Relaxed structures: CuInCl4

In CuInCl4, every In atom was replaced by Al, Sc, Ga or Y. Each began in the structure of CuInCl4, and the atoms and the lattice relaxed within its symmetry.

CuAlCl4 (P2/m), unstable to distortion according to a learned potential, relaxed in PBE+D3(BJ):
{"group": "P2/m", "cell": {"a": 5.769, "b": 3.463, "c": 6.251, "beta": 92.08}, "sites": [["Al", "1a", 0, 0, 0], ["Cl", "2m", 0.2178, 0, 0.7009], ["Cl", "2n", 0.239, 0.5, 0.1492], ["Cu", "1f", 0, 0.5, 0.5]]}

CuScCl4 (P2/m), held on the lattice of CuInCl4, relaxed in PBE+D3(BJ) (doubtful):
{"group": "P2/m", "cell": {"a": 5.793, "b": 3.718, "c": 6.399, "beta": 91.72}, "sites": [["Cl", "2m", 0.2171, 0, 0.6728], ["Cl", "2n", 0.2535, 0.5, 0.1456], ["Cu", "1f", 0, 0.5, 0.5], ["Sc", "1a", 0, 0, 0]]}
